Relaxed structures: Y2O3

In Y2O3, every Y atom was replaced by Sc, La or Lu. Each began in the structure of Y2O3, and the atoms and the lattice relaxed within its symmetry.

Lu2O3 (P-3m1), held on the lattice of Y2O3, relaxed in PBEsol (VASP):
{"group": "P-3m1", "cell": {"a": 3.637, "c": 5.783}, "sites": [["Lu", "2d", "1/3", "2/3", 0.2545], ["O", "1a", 0, 0, 0], ["O", "2d", "1/3", "2/3", 0.6458]]}
